Relaxed structures: ThBi

The crystal structure of ThBi was changed from CsCl type to CuPt type or NiAs type. The composition was held, and the atoms and the lattice relaxed within each structure's symmetry.

ThBi (Pm-3m), relaxed in PBEsol (our DFT code):
{"group": "Pm-3m", "cell": {"a": 3.886}, "sites": [["Bi", "1a", 0, 0, 0], ["Th", "1b", 0.5, 0.5, 0.5]]}

ThBi (Pm-3m), relaxed in SOGGA11 (VASP):
{"group": "Pm-3m", "cell": {"a": 3.857}, "sites": [["Bi", "1a", 0, 0, 0], ["Th", "1b", 0.5, 0.5, 0.5]]}

ThBi (Pm-3m), relaxed in optB86b-vdW (VASP):
{"group": "Pm-3m", "cell": {"a": 3.915}, "sites": [["Bi", "1a", 0, 0, 0], ["Th", "1b", 0.5, 0.5, 0.5]]}

ThBi (Pm-3m), relaxed in r2SCAN+SOC (our DFT code):
{"group": "Pm-3m", "cell": {"a": 3.934}, "sites": [["Bi", "1a", 0, 0, 0], ["Th", "1b", 0.5, 0.5, 0.5]]}

ThBi (Pm-3m), relaxed in HSE06 (our DFT code):
{"group": "Pm-3m", "cell": {"a": 3.922}, "sites": [["Bi", "1a", 0, 0, 0], ["Th", "1b", 0.5, 0.5, 0.5]]}

ThBi (R-3m), unstable to distortion according to a learned potential, relaxed in SOGGA11 (VASP):
{"group": "R-3m", "cell": {"a": 3.535, "c": 15.965}, "sites": [["Bi", "3b", 0, 0, 0.5], ["Th", "3a", 0, 0, 0]]}

ThBi (P63/mmc), relaxed in SOGGA11 (VASP):
{"group": "P6_3/mmc", "cell": {"a": 4.517, "c": 7.653}, "sites": [["Bi", "2c", "1/3", "2/3", 0.25], ["Th", "2a", 0, 0, 0]]}

ThBi (P63/mmc), relaxed in optB86b-vdW (VASP):
{"group": "P6_3/mmc", "cell": {"a": 4.489, "c": 7.91}, "sites": [["Bi", "2c", "1/3", "2/3", 0.25], ["Th", "2a", 0, 0, 0]]}

ThBi (P63/mmc), relaxed in r2SCAN+SOC (our DFT code):
{"group": "P6_3/mmc", "cell": {"a": 4.571, "c": 7.775}, "sites": [["Bi", "2c", "1/3", "2/3", 0.25], ["Th", "2a", 0, 0, 0]]}

ThBi (P63/mmc), relaxed in HSE06 (our DFT code):
{"group": "P6_3/mmc", "cell": {"a": 4.507, "c": 7.879}, "sites": [["Bi", "2c", "1/3", "2/3", 0.25], ["Th", "2a", 0, 0, 0]]}
